Relaxed structures: MoNiB2

One point defect at a time was put into MoNiB2: Ni vacancy; H interstitial; C interstitial. The perfect cell has 32 atoms. Its lattice was held, and the atoms relaxed.

MoNiB2 (P21/m), relaxed in PBEsol:
{"group": "P2_1/m", "cell": {"a": 3.669, "b": 3.025, "c": 6.597, "beta": 97.0}, "sites": [["B", "2e", 0.1108, 0.75, 0.4738], ["B", "2e", 0.4892, 0.25, 0.9365], ["Mo", "2e", 0.0402, 0.25, 0.1817], ["Ni", "2e", 0.4145, 0.25, 0.636]]}

A neutral Ni vacancy in MoNiB2 (P21/m), 32-atom cell, relaxed in r2SCAN:
31
Lattice="3.6883 6.067 -0.0023 3.6883 -6.067 -0.0023 -2.8835 0 -6.5572" pbc="T T T"
B -1.048 -2.279 -6.153
B 2.64 0.762 -6.155
B 2.63 -2.28 -6.144
B -1.059 0.763 -6.142
Mo 0.805 -0.783 -5.359
Mo 4.493 -0.734 -5.361
Mo 0.796 2.275 -5.366
Mo 0.818 -3.792 -5.34
Ni 2.665 0.767 -4.177
Ni 2.665 3.783 -4.177
Ni 2.665 -2.298 -4.139
Ni -1.023 0.782 -4.137
B 0.822 0.776 -3.45
B 0.822 3.775 -3.45
B 0.836 -2.284 -3.436
B 4.524 0.767 -3.439
B 3.635 -3.792 -3.079
B -0.043 -0.754 -3.12
B 3.646 -0.763 -3.123
B 3.81 2.275 -3.028
Ni 5.497 -0.779 -2.403
Ni 1.808 -0.738 -2.4
Ni 1.845 2.275 -2.4
Mo 3.627 -5.248 -1.232
Mo 3.627 -2.335 -1.232
Mo 3.739 0.818 -1.216
Mo 3.739 3.732 -1.216
B 5.547 -0.773 -0.43
B 1.858 -0.744 -0.428
B 1.843 2.275 -0.423
B 5.53 2.275 -0.446

A neutral Ni vacancy in MoNiB2 (P21/m), 32-atom cell, relaxed in PBEsol:
31
Lattice="3.6691 6.049 -0.0022 3.6691 -6.049 -0.0022 -2.8686 0 -6.5458" pbc="T T T"
B -1.044 -2.277 -6.142
B 2.615 -2.272 -6.133
B -1.054 0.76 -6.131
B 2.625 0.764 -6.144
Mo 0.802 -0.778 -5.351
Mo 4.471 -0.734 -5.353
Mo 0.792 2.268 -5.359
Mo 0.814 -3.781 -5.333
Ni 2.653 0.767 -4.172
Ni 2.653 3.77 -4.172
Ni 2.652 -2.29 -4.137
Ni -1.017 0.778 -4.134
B 0.834 -2.277 -3.427
B 0.817 0.776 -3.444
B 4.503 0.765 -3.429
B 0.817 3.761 -3.444
B 3.602 -3.781 -3.067
B -0.041 -0.753 -3.115
B 3.628 -0.76 -3.117
B 3.79 2.268 -3.017
Ni 5.469 -0.781 -2.394
Ni 1.8 -0.732 -2.392
Ni 1.832 2.268 -2.394
Mo 3.605 -5.236 -1.227
Mo 3.605 -2.325 -1.227
Mo 3.719 0.811 -1.212
Mo 3.719 3.726 -1.212
B 5.5 2.268 -0.466
B 5.52 -0.768 -0.427
B 1.851 -0.744 -0.425
B 1.835 2.268 -0.422

A neutral H interstitial in MoNiB2 (P21/m), 32-atom cell, relaxed in r2SCAN:
33
Lattice="3.6883 6.067 -0.0023 3.6883 -6.067 -0.0023 -2.8835 0 -6.5572" pbc="T T T"
B -1.043 -2.275 -6.131
B 2.627 -2.275 -6.112
B -1.056 0.747 -6.119
B 2.632 0.77 -6.121
Mo 0.796 -3.796 -5.348
Mo 0.796 -0.754 -5.348
Mo 4.493 -0.756 -5.348
Mo 0.805 2.273 -5.345
Ni 2.647 -2.275 -4.155
Ni 2.664 3.792 -4.171
Ni -1.022 0.759 -4.146
Ni 2.666 0.757 -4.148
B 0.799 3.792 -3.497
B 0.823 -2.275 -3.438
B 0.828 0.759 -3.439
B 4.516 0.758 -3.441
B 3.655 -3.791 -3.097
B -0.017 -0.752 -3.1
B 3.655 -0.759 -3.097
B 3.671 2.269 -3.102
Ni 1.822 -3.797 -2.376
Ni 1.822 -0.753 -2.376
Ni 5.515 -0.75 -2.371
Ni 1.827 2.267 -2.368
H 1.97 3.792 -1.934
Mo 3.66 -2.275 -1.178
Mo -0.002 0.761 -1.177
Mo 3.687 0.756 -1.179
Mo 3.714 3.792 -1.176
B 1.853 -0.758 -0.402
B 5.538 -0.745 -0.368
B 1.85 2.262 -0.366
B 5.541 2.275 -0.404

A neutral H interstitial in MoNiB2 (P21/m), 32-atom cell, relaxed in PBEsol:
33
Lattice="3.6691 6.049 -0.0022 3.6691 -6.049 -0.0022 -2.8686 0 -6.5458" pbc="T T T"
B -1.04 -2.268 -6.12
B 2.615 -2.268 -6.101
B -1.051 0.744 -6.111
B 2.618 0.768 -6.113
Mo 0.794 -3.784 -5.343
Mo 0.794 -0.753 -5.343
Mo 4.471 -0.755 -5.342
Mo 0.802 2.267 -5.34
Ni 2.638 -2.268 -4.151
Ni 2.652 3.781 -4.164
Ni -1.016 0.757 -4.146
Ni 2.653 0.756 -4.148
B 0.802 3.781 -3.486
B 0.821 -2.268 -3.432
B 0.823 0.755 -3.436
B 4.492 0.757 -3.438
B 3.637 -3.781 -3.094
B -0.019 -0.752 -3.095
B 3.637 -0.756 -3.094
B 3.65 2.264 -3.097
Ni 1.813 -3.787 -2.371
Ni 1.813 -0.75 -2.371
Ni 5.486 -0.741 -2.365
Ni 1.817 2.254 -2.362
H 1.92 3.781 -1.879
Mo 3.639 -2.268 -1.177
Mo -0.002 0.757 -1.173
Mo 3.667 0.755 -1.176
Mo 3.7 3.781 -1.174
B 1.846 -0.756 -0.403
B 5.513 -0.743 -0.372
B 1.844 2.256 -0.369
B 5.515 2.268 -0.405

A neutral C interstitial in MoNiB2 (P21/m), 32-atom cell, relaxed in r2SCAN:
33
Lattice="3.6883 6.067 -0.0023 3.6883 -6.067 -0.0023 -2.8835 0 -6.5572" pbc="T T T"
B -1.058 -2.275 -6.147
B -1.044 0.742 -6.133
B 2.645 0.775 -6.135
B 2.429 -2.275 -6.044
Mo 0.762 -3.818 -5.377
Mo 0.762 -0.733 -5.377
Mo 4.534 -0.743 -5.365
Mo 0.846 2.26 -5.363
Ni 2.659 -2.275 -4.172
Ni -1.019 0.756 -4.167
Ni 2.669 0.761 -4.17
Ni 2.684 3.792 -4.18
B 0.846 -2.275 -3.473
B 4.527 0.739 -3.462
B 0.839 0.777 -3.46
B 0.817 3.792 -3.549
B 3.668 -3.793 -3.147
B 3.668 -0.757 -3.147
B -0.004 -0.743 -3.14
B 3.685 2.26 -3.143
Ni 1.839 -3.838 -2.431
Ni 5.526 -0.805 -2.37
Ni 1.839 -0.712 -2.431
Ni 1.838 2.321 -2.367
Mo 3.521 -2.275 -1.28
Mo 3.887 3.792 -1.281
Mo 0.006 0.753 -1.205
Mo 3.694 0.764 -1.207
C 1.887 3.792 -1.076
B 1.854 -0.745 -0.441
B 5.543 2.262 -0.443
B 5.536 -0.749 -0.349
B 1.848 2.265 -0.347

A neutral C interstitial in MoNiB2 (P21/m), 32-atom cell, relaxed in PBEsol:
33
Lattice="3.6691 6.049 -0.0022 3.6691 -6.049 -0.0022 -2.8686 0 -6.5458" pbc="T T T"
B -1.056 -2.268 -6.135
B -1.043 0.737 -6.123
B 2.626 0.775 -6.125
B 2.443 -2.268 -6.033
Mo 0.763 -3.802 -5.369
Mo 0.763 -0.735 -5.369
Mo 4.505 -0.749 -5.359
Mo 0.836 2.262 -5.356
Ni 2.647 -2.268 -4.16
Ni -1.013 0.754 -4.166
Ni 2.656 0.758 -4.168
Ni 2.67 3.781 -4.173
B 0.841 -2.268 -3.465
B 4.503 0.737 -3.459
B 0.834 0.776 -3.456
B 0.815 3.781 -3.535
B 3.647 -3.782 -3.14
B 3.647 -0.755 -3.14
B -0.006 -0.74 -3.137
B 3.663 2.253 -3.139
Ni 1.825 -3.829 -2.422
Ni 5.497 -0.798 -2.363
Ni 1.825 -0.708 -2.422
Ni 1.828 2.31 -2.361
Mo 3.497 -2.268 -1.272
Mo 3.859 3.781 -1.274
Mo 0.005 0.752 -1.199
Mo 3.674 0.76 -1.201
C 1.863 3.781 -1.088
B 1.845 -0.745 -0.439
B 5.52 -0.742 -0.351
B 5.514 2.257 -0.441
B 1.851 2.255 -0.349
